Relaxed structures: Cd5SSe2Te2

Films of Cd5SSe2Te2 with (11-20) faces were cut to different thicknesses. Each has the bulk's composition, and bare surfaces. Indices refer to the conventional cell of the ordered crystal (R3m). The in-plane lattice was held at the bulk's, and all atoms relaxed.

Cd5SSe2Te2 (R3m), relaxed in PBE (Quantum ESPRESSO):
{"group": "R3m", "cell": {"a": 4.47, "c": 54.804}, "sites": [["Cd", "3a", 0, 0, 0.0034], ["Cd", "3a", 0, 0, 0.2001], ["Cd", "3a", 0, 0, 0.3963], ["Cd", "3a", 0, 0, 0.5975], ["Cd", "3a", 0, 0, 0.8022], ["S", "3a", 0, 0, 0.3495], ["Se", "3a", 0, 0, 0.151], ["Se", "3a", 0, 0, 0.5487], ["Te", "3a", 0, 0, 0.75], ["Te", "3a", 0, 0, 0.9512]]}

The (11-20) surface of Cd5SSe2Te2 (R3m), 4.5 Å film, relaxed in PBE (Quantum ESPRESSO):
20
Lattice="18.4494 0.0002 0 -1.0831 7.6661 0 0 0 15.2329" pbc="T T F"
Te 4.496 1.707 6.074
Te 15.347 3.328 6.085
Se 12.079 0.176 6.347
Se 7.784 4.841 6.365
S 0.176 6.34 6.59
Cd 6.948 2.487 7.224
Cd 17.806 4.05 7.244
Cd 14.438 0.933 7.257
Cd 10.15 5.532 7.294
Cd 2.491 7.021 7.311
Cd 10.691 1.699 7.938
Cd 3.033 3.187 7.922
Cd 18.347 0.217 7.989
Cd 13.897 4.766 7.976
Cd 6.406 6.32 8.009
S 0.718 2.507 8.643
Se 8.325 1.008 8.868
Se 11.537 4.009 8.886
Te 14.806 7.161 9.148
Te 3.954 5.54 9.159

The (11-20) surface of Cd5SSe2Te2 (R3m), 6.7 Å film, relaxed in PBE (Quantum ESPRESSO):
30
Lattice="18.4494 0.0002 0 -1.0831 7.6661 0 0 0 17.4659" pbc="T T F"
Te 4.289 1.967 6.169
Te 15.25 3.51 6.169
Se 11.864 0.346 6.392
Se 7.703 4.947 6.405
S 0.042 6.417 6.577
Cd 14.363 0.957 6.856
Cd 2.433 7.058 6.882
Cd 6.93 2.495 6.963
Cd 17.868 4.022 7.042
Cd 10.185 5.531 6.996
Se 8.272 1.022 8.733
Cd 10.983 1.355 8.733
S 0.663 2.534 8.733
Cd 3.281 2.809 8.733
Se 11.543 4.041 8.733
Cd 14.265 4.352 8.733
Te 3.96 5.598 8.733
Cd 6.819 5.967 8.733
Te 14.788 7.173 8.733
Cd -0.812 7.562 8.733
Cd 17.868 4.022 10.424
Cd 6.93 2.495 10.502
Cd 10.185 5.531 10.47
Cd 14.363 0.957 10.609
Cd 2.433 7.058 10.584
S 0.042 6.417 10.889
Se 11.864 0.346 11.074
Se 7.703 4.947 11.061
Te 4.289 1.967 11.297
Te 15.25 3.51 11.297

The (11-20) surface of Cd5SSe2Te2 (R3m), 8.9 Å film, relaxed in PBE (Quantum ESPRESSO):
40
Lattice="18.4494 0.0002 0 -1.0831 7.6661 0 0 0 19.6988" pbc="T T F"
Te 4.346 1.917 6.035
Te 15.28 3.483 6.045
Se 11.908 0.329 6.366
Se 7.676 4.949 6.4
S 0.036 6.421 6.646
Cd 14.373 1.005 6.968
Cd 2.416 7.112 7.005
Cd 6.89 2.524 7.087
Cd 10.11 5.585 7.137
Cd 17.784 4.053 7.195
Cd 3.182 2.905 8.427
Cd 14.111 4.465 8.431
Cd 10.942 1.447 8.568
Cd 6.701 6.065 8.596
Cd -0.852 7.636 8.685
Se 8.268 1.07 8.817
S 0.632 2.579 8.808
Se 11.461 4.1 8.84
Te 14.757 7.214 8.85
Te 3.876 5.636 8.868
Te 4.418 1.803 10.831
Te 15.299 3.38 10.849
Se 12.002 0.267 10.858
Se 7.727 4.904 10.882
S 0.091 6.412 10.891
Cd -0.311 3.802 11.013
Cd 7.243 2.232 11.103
Cd 10.4 5.28 11.131
Cd 14.653 0.632 11.268
Cd 2.641 6.738 11.272
Cd 18.325 0.22 12.504
Cd 10.652 1.751 12.561
Cd 6.349 6.358 12.612
Cd 2.957 3.279 12.694
Cd 13.831 4.838 12.731
S 0.578 2.588 13.053
Se 8.217 1.116 13.299
Se 11.366 4.162 13.332
Te 3.804 5.751 13.664
Te 14.738 7.316 13.653
